Relaxed structures: HfGaAl

Films of HfGaAl with (100) faces were cut to different thicknesses. Each has the bulk's composition, and bare surfaces. Indices refer to the conventional cell of the ordered crystal (P4/nmm). The in-plane lattice was held at the bulk's, and all atoms relaxed.

HfGaAl (P4/nmm), relaxed in PBEsol (GPAW):
{"group": "P4/nmm", "origin": 2, "cell": {"a": 3.859, "c": 6.981}, "sites": [["Al", "2a", 0.25, 0.75, 0], ["Ga", "2c", 0.25, 0.25, 0.2755], ["Hf", "2c", 0.25, 0.25, 0.6616]]}

HfGaAl (P4/nmm), relaxed in LDA (our DFT code):
{"group": "P4/nmm", "origin": 2, "cell": {"a": 3.808, "c": 6.882}, "sites": [["Al", "2a", 0.25, 0.75, 0], ["Ga", "2c", 0.25, 0.25, 0.2732], ["Hf", "2c", 0.25, 0.25, 0.66]]}

The (100) surface of HfGaAl (P4/nmm), 3.8 Å film, relaxed in r2SCAN (our DFT code):
6
Lattice="3.8625 0 0 0 6.9644 0 0 0 14.922" pbc="T T F"
Ga 1.931 5.318 6.299
Al 0 0.118 6.414
Hf 1.931 2.431 6.836
Hf 0 4.533 8.086
Al 1.931 6.847 8.508
Ga 0 1.646 8.623

The (100) surface of HfGaAl (P4/nmm), 3.8 Å film, relaxed in PBEsol (GPAW):
6
Lattice="3.8585 0 0 0 6.9783 0 0 0 14.922" pbc="T T F"
Ga 1.929 5.307 6.234
Al 0 0.16 6.426
Hf 1.929 2.446 6.867
Hf 0 4.532 8.055
Al 1.929 6.818 8.496
Ga 0 1.671 8.688

The (100) surface of HfGaAl (P4/nmm), 3.8 Å film, relaxed in LDA (our DFT code):
6
Lattice="3.8082 0 0 0 6.8817 0 0 0 14.922" pbc="T T F"
Ga 1.904 5.25 6.307
Al 0 0.142 6.412
Hf 1.904 2.421 6.858
Hf 0 4.461 8.064
Al 1.904 6.74 8.51
Ga 0 1.632 8.615

The (100) surface of HfGaAl (P4/nmm), 5.8 Å film, relaxed in r2SCAN (our DFT code):
9
Lattice="3.8625 0 0 0 6.9644 0 0 0 16.844" pbc="T T F"
Al 0 0.055 6.317
Ga 1.931 5.215 6.395
Hf 1.931 2.377 6.694
Ga 0 1.706 8.422
Hf 0 4.456 8.422
Al 1.931 6.871 8.422
Hf 1.931 2.377 10.15
Ga 1.931 5.215 10.449
Al 0 0.055 10.527

The (100) surface of HfGaAl (P4/nmm), 5.8 Å film, relaxed in PBEsol (GPAW):
9
Lattice="3.8585 0 0 0 6.9783 0 0 0 16.844" pbc="T T F"
Al 0 0.083 6.289
Ga 1.929 5.201 6.389
Hf 1.929 2.388 6.698
Ga 0 1.711 8.422
Hf 0 4.451 8.422
Al 1.929 6.878 8.422
Hf 1.929 2.388 10.146
Ga 1.929 5.201 10.455
Al 0 0.083 10.555

The (100) surface of HfGaAl (P4/nmm), 5.8 Å film, relaxed in LDA (our DFT code):
9
Lattice="3.8082 0 0 0 6.8817 0 0 0 16.844" pbc="T T F"
Al 0 0.077 6.304
Ga 1.904 5.138 6.444
Hf 1.904 2.365 6.722
Ga 0 1.666 8.422
Hf 0 4.377 8.422
Al 1.904 6.788 8.422
Hf 1.904 2.365 10.122
Ga 1.904 5.138 10.399
Al 0 0.077 10.54

The (100) surface of HfGaAl (P4/nmm), 7.7 Å film, relaxed in r2SCAN (our DFT code):
12
Lattice="3.8625 0 0 0 6.9644 0 0 0 18.766" pbc="T T F"
Al 0 0.192 6.337
Ga 1.931 5.312 6.275
Hf 1.931 2.502 6.728
Al 1.931 0.006 8.332
Hf 0 4.569 8.32
Ga 0 1.838 8.519
Ga 1.931 5.127 10.247
Hf 1.931 2.395 10.446
Al 0 6.958 10.434
Hf 0 4.462 12.038
Al 1.931 6.772 12.429
Ga 0 1.652 12.491

The (100) surface of HfGaAl (P4/nmm), 7.7 Å film, relaxed in PBEsol (GPAW):
12
Lattice="3.8585 0 0 0 6.9783 0 0 0 18.766" pbc="T T F"
Al 0 0.232 6.335
Ga 1.929 5.322 6.25
Hf 1.929 2.531 6.755
Al 1.929 0.015 8.328
Hf 0 4.587 8.295
Ga 0 1.872 8.548
Ga 1.929 5.106 10.218
Al 0 6.964 10.438
Hf 1.929 2.391 10.47
Hf 0 4.447 12.011
Al 1.929 6.746 12.431
Ga 0 1.656 12.516

The (100) surface of HfGaAl (P4/nmm), 7.7 Å film, relaxed in LDA (our DFT code):
12
Lattice="3.8082 0 0 0 6.8817 0 0 0 18.766" pbc="T T F"
Ga 1.904 5.246 6.329
Al 0 0.211 6.358
Hf 1.904 2.496 6.781
Al 1.904 0.01 8.344
Hf 0 4.503 8.331
Ga 0 1.819 8.542
Ga 1.904 5.063 10.224
Hf 1.904 2.378 10.434
Al 0 6.872 10.422
Hf 0 4.386 11.985
Ga 0 1.636 12.437
Al 1.904 6.671 12.408

The (100) surface of HfGaAl (P4/nmm), 9.6 Å film, relaxed in r2SCAN (our DFT code):
15
Lattice="3.8625 0 0 0 6.9644 0 0 0 20.6879" pbc="T T F"
Al 0 0.108 6.314
Ga 1.931 5.236 6.282
Hf 1.931 2.428 6.707
Al 1.931 6.89 8.339
Hf 0 4.521 8.353
Ga 0 1.772 8.463
Hf 1.931 2.34 10.344
Ga 1.931 5.05 10.344
Al 0 6.884 10.344
Ga 0 1.772 12.225
Hf 0 4.521 12.335
Al 1.931 6.89 12.349
Hf 1.931 2.428 13.981
Al 0 0.108 14.374
Ga 1.931 5.236 14.406

The (100) surface of HfGaAl (P4/nmm), 9.6 Å film, relaxed in PBEsol (GPAW):
15
Lattice="3.8585 0 0 0 6.9783 0 0 0 20.6879" pbc="T T F"
Al 0 0.14 6.298
Ga 1.929 5.227 6.258
Hf 1.929 2.448 6.723
Hf 0 4.527 8.35
Al 1.929 6.898 8.335
Ga 0 1.793 8.473
Hf 1.929 2.328 10.344
Ga 1.929 5.02 10.344
Al 0 6.885 10.344
Ga 0 1.793 12.215
Hf 0 4.527 12.338
Al 1.929 6.898 12.353
Hf 1.929 2.448 13.965
Al 0 0.14 14.39
Ga 1.929 5.227 14.43

The (100) surface of HfGaAl (P4/nmm), 9.6 Å film, relaxed in LDA (our DFT code):
15
Lattice="3.8082 0 0 0 6.8817 0 0 0 20.6879" pbc="T T F"
Al 0 0.126 6.342
Ga 1.904 5.163 6.349
Hf 1.904 2.423 6.768
Hf 0 4.453 8.385
Al 1.904 6.807 8.366
Ga 0 1.751 8.493
Hf 1.904 2.309 10.344
Ga 1.904 4.967 10.344
Al 0 6.795 10.344
Ga 0 1.751 12.195
Hf 0 4.453 12.303
Al 1.904 6.807 12.322
Hf 1.904 2.423 13.92
Al 0 0.126 14.346
Ga 1.904 5.163 14.339
